Y2NiAl4Ge2 (I4/mmm)

This crystal was modelled from Y2FeAl4Ge2 (I4/mmm) by replacing Fe by Ni.

The geometry is from PBEsol (VASP, 500 eV cutoff) under symmetry constraints. Values from the machine-learned potential SevenNet-0 and optPBE-vdW (VASP) follow a separate relaxation.

Computing times, on virtual CPUs of a shared Intel Xeon server
Method | k-points | One run
PBEsol (VASP) | 8×8×8 | not given
optPBE-vdW (VASP) | 8×8×8 | not given
r2SCAN (VASP) | 8×8×8 | not given
SevenNet-0 | n/a | under 1 s on 1 CPU
PBEsol+DMFT (w2dynamics) | 8×8×8 | 5.4 min on 8 CPUs
One run is the wall time to compute the 9-atom cell from scratch, at fixed geometry with those k-points, plus any analysis of its bands, orbitals and charges, which differs between methods. DMFT's k-points and times are for primitive cells, which can have fewer atoms, and one run covers its bands and all the iterations of its loop.

The properties listed below are for a state with no moment on Ni. optPBE-vdW is a nonlocal van der Waals functional whose exchange was fitted to molecular dimers. The density of states is a broadened average over interpolated bands, and can be 20% or more from the value at the Fermi level itself.

The crystal is tetragonal (I4/mmm). Its primitive cell in POSCAR format:
Y2NiAl4Ge2
1.0
0 -4.1087 0
-4.1087 0 0
2.0544 -2.0544 -9.6062
Al Ni Ge Y
4 1 2 2
Direct
0.5676 0.9324 0.8647
0.4324 0.0676 0.1353
0.0676 0.4324 0.8647
0.9324 0.5676 0.1353
0 0 0
0.3374 0.6626 0.3253
0.6626 0.3374 0.6747
0.1862 0.8138 0.6276
0.8138 0.1862 0.3724

At 0 K, SevenNet-0 finds it unstable, with imaginary vibration in a supercell of 36 atoms (down to 63i cm⁻¹).

Method | Formation energy (eV/atom) | Volume per atom (Å³) | Bulk modulus (GPa) | Density of states at E_F (states/eV per atom)
PBEsol | −0.678 | 18.02 | n/a | 0.35
SevenNet-0 | −0.661 | 18.71 | 80 | n/a
optPBE-vdW | −0.652 | 18.74 | n/a | 0.36

It has no band gap in PBEsol. Dynamical mean-field theory (PBEsol+DMFT in w2dynamics; U = 8.5 eV and J = 0.93 eV on Ni d) describes the paramagnet at 600 K. Such results depend on U and J. The paramagnet is a Fermi liquid. It has a mass enhancement of 1.0 and no large unscreened d moment.

The measured lattice constant a is 4.13677 Å (Pukas et al., 2022), while PBEsol gives 4.109 Å. The measured lattice constant c is 19.3558 Å (Pukas et al., 2022), while PBEsol gives 19.212 Å.